Crystal record: LiTl2AlCl6 (Fm-3m)

LiTl2AlCl6 was modelled from LiIn2AlCl6 (Fm-3m) by replacing In by Tl.

How was it computed?
VASP relaxed the cell in HSE06, with PBE PAW potentials (Li_sv, Al, Cl, Tl_d), a 520 eV cutoff, Gaussian smearing of 0.02 eV, 25% exact exchange screened at 0.2 1/Å, and energies, forces and stresses corrected to twice the k-points along each axis by r2SCAN's change. A copy was also relaxed with r2SCAN (VASP) and the machine-learned potential SevenNet-0.

Computing times, on virtual CPUs of a shared Intel Xeon server
Method | k-points | One run
HSE06 (VASP) | 3×3×3 | not given
r2SCAN (VASP) | 4×4×4 | not given
rSCAN (GPAW) | 4×4×4 | 2.3 min on 2 CPUs
HSE03 (VASP) | 3×3×3 | not given
HSE06+BSE (VASP) | 5×5×5 | not given
SevenNet-0 | n/a | under 1 s on 1 CPU
One run is the wall time to compute the 10-atom cell from scratch, at fixed geometry with those k-points, plus any analysis of its bands, orbitals and charges, which differs between methods. Semilocal runs correct the energies, forces and stresses of HSE06 (VASP) for a coarse k-mesh, and a single run's time leaves them out. The time of a method with +BSE in its name includes its semilocal bands and screening, but not the run whose gap it borrows.

Spin-orbit coupling is left out of the properties listed below, though the crystal holds Tl. A review of the runs doubts the band gap from PBEsol (GPAW, local orbitals), as the result may owe much to the strain of another method's geometry.

Where are the atoms?
data_LiTl2AlCl6
_symmetry_space_group_name_H-M 'Fm-3m'
_symmetry_Int_Tables_number 225
_cell_length_a 9.858
_cell_length_b 9.858
_cell_length_c 9.858
_cell_angle_alpha 90
_cell_angle_beta 90
_cell_angle_gamma 90
loop_
_atom_site_label
_atom_site_fract_x
_atom_site_fract_y
_atom_site_fract_z
Li1 0 0 0
Al1 0 0 0.5
Cl1 0 0 0.2636
Tl1 0.25 0.25 0.25

Li has 6 Cl at 2.60 Å; Al has 6 Cl at 2.33 Å.

What is known of its stability?
At 0 K, PBEsol in the program VASP finds a vibration that is very soft or unstable.

What does the calculation predict?
Property | HSE06 | r2SCAN | SevenNet-0
Band gap (eV) | 5.31 | 4.72 | n/a
Formation energy (eV/atom) | −1.470 | −1.617 | −1.460
Volume per atom (Å³) | 23.95 | 23.29 | 24.55
Bulk modulus (GPa) | n/a | n/a | 26
Harmonic-mean electron mass (m_e) | n/a | 0.416 | n/a
Shear modulus (GPa) | n/a | n/a | 11

In HSE06 the gap is direct. LDA in the program Quantum ESPRESSO disagrees on the volume per atom, giving 21.30 Å³. Excitons were added by the Bethe-Salpeter equation (HSE06+BSE, in VASP), on PBEsol bands moved rigidly to the gap of HSE06. In tests, such excitons' binding energies lay up to 35% above those of published calculations. The ions are held still. In a polar crystal their screening weakens the real binding, at times severalfold if it is well under 1 eV. The equation's k-mesh and limited bands can put its refractive index 5% off, or 10% near the absorption edge. HSE06's gap is often 1 to 3 eV too narrow in a wide-gap crystal, and about 1 eV in a thin film, which puts the excitons too low by as much, and an index up to 15% too high. In HSE06+BSE, the lowest direct exciton's binding energy is 0.51 eV and the mean refractive index at 589 nm is 2.13. The binding energy counts from the smallest direct gap, and that exciton is dark or weak.